Relaxed structures: SnGeSeTe

A uniaxial stress strained a sheet of SnGeSeTe in its plane, at right angles to a shortest lattice vector. Positive strain is tensile. The atoms and the rest of the lattice relaxed, so that the only stress is the imposed one.

A sheet of SnGeSeTe, relaxed in LDA (VASP):
4
Lattice="0 4.1435 0 -4.4691 0 0 0 0 16.1298" pbc="T T F"
Se -3.341 2.072 6.652
Ge -0.552 0 6.764
Sn -3.069 2.072 9.3
Te -0.966 0 9.459

A sheet of SnGeSeTe, -1.6% uniaxial strain in its plane, at right angles to a shortest lattice vector, relaxed in LDA (VASP):
4
Lattice="0 4.1788 0 -4.397 0 0 0 0 16.1298" pbc="T T F"
Se -3.276 2.089 6.644
Ge -0.558 0 6.771
Sn -3.025 2.089 9.291
Te -0.941 0 9.469

A sheet of SnGeSeTe, -0.8% uniaxial strain in its plane, at right angles to a shortest lattice vector, relaxed in LDA (VASP):
4
Lattice="0 4.1612 0 -4.4328 0 0 0 0 16.1298" pbc="T T F"
Se -3.308 2.081 6.649
Ge -0.554 0 6.767
Sn -3.048 2.081 9.296
Te -0.953 0 9.464

A sheet of SnGeSeTe, +0.8% uniaxial strain in its plane, at right angles to a shortest lattice vector, relaxed in LDA (VASP):
4
Lattice="0 4.1273 0 -4.5043 0 0 0 0 16.1298" pbc="T T F"
Se -3.373 2.064 6.657
Ge -0.551 0 6.761
Sn -3.088 2.064 9.304
Te -0.978 0 9.454

A sheet of SnGeSeTe, +1.6% uniaxial strain in its plane, at right angles to a shortest lattice vector, relaxed in LDA (VASP):
4
Lattice="0 4.111 0 -4.54 0 0 0 0 16.1298" pbc="T T F"
Se -3.406 2.055 6.662
Ge -0.55 0 6.758
Sn -3.108 2.055 9.308
Te -0.99 0 9.449

A sheet of SnGeSeTe, +1.6% uniaxial strain in its plane, at right angles to a shortest lattice vector, other dimensions held, relaxed in LDA (VASP):
4
Lattice="0 4.1443 0 -4.54 0 0 0 0 16.1298" pbc="T T F"
Se -3.411 2.072 6.665
Ge -0.545 0 6.758
Sn -3.106 2.072 9.309
Te -0.992 0 9.444
